Computed properties of Cu2ZrTe3 (Imm2)

Cu2ZrTe3 was built from Cu2SnTe3 (Imm2) by replacing Sn by Zr.

Our DFT code relaxed the cell in r2SCAN, with our DFT code's soft PAW datasets, plane waves to 500 eV, Gaussian smearing of 0.1 eV. A copy was also relaxed with the hybrid HSE06 (our DFT code), PBEsol (our DFT code) and the machine-learned potential PET-OMat-S.

Computing times, on virtual CPUs of a shared AMD EPYC server
Method | k-points | One run
r2SCAN (our DFT code) | 9×9×9 | 3.6 min on 1 CPU
r2SCAN (VASP) | 9×9×9 | not given
PBEsol (our DFT code) | 9×9×9 | 1.9 min on 1 CPU
r2SCAN+SOC (our DFT code) | 9×9×9 | 2.8 min on 4 CPUs
HSE06 (our DFT code) | 9×9×9 | 2.3 min on 16 CPUs
PET-OMat-S | n/a | under 1 s on 1 CPU
One run is the wall time to compute the 6-atom cell from scratch, at fixed geometry with those k-points, plus any analysis of its bands, orbitals and charges, which differs between methods.

Spin-orbit coupling is left out of the properties listed below, though the crystal holds Te.

Band gap (eV): r2SCAN gives 0.49, HSE06 gives 1.13, PBEsol gives 0.26
Formation energy (eV/atom): r2SCAN gives −0.391, HSE06 gives −0.460, PBEsol gives −0.225, PET-OMat-S gives −0.303
Volume per atom (Å³): r2SCAN gives 28.76, HSE06 gives 29.30, PBEsol gives 27.75, PET-OMat-S gives 29.16
Harmonic-mean electron mass (m_e): r2SCAN gives 0.901, HSE06 gives 0.694
Harmonic-mean hole mass (m_e): r2SCAN gives 0.45, HSE06 gives 0.46
Highest TO phonon at Γ (cm⁻¹): PBEsol gives 226, PET-OMat-S gives 219

In r2SCAN the gap is indirect; the valence edge is mainly Te p and Cu d; the conduction edge is mainly Zr d.

At 0 K, PBEsol finds it unstable against strain.

The crystal is orthorhombic, Imm2 (No. 44), with a = 4.354 Å, b = 12.833 Å, c = 6.178 Å. Its sites are Cu 4d (0, 0.3284, 0.999); Zr 2a (0, 0, 0.024); Te 2b (0, 1/2, 0.234), 4d (0, 0.1759, 0.275). Zr has 4 Te at 2.74 to 2.82 Å; Cu has 4 Te at 2.58 to 2.64 Å.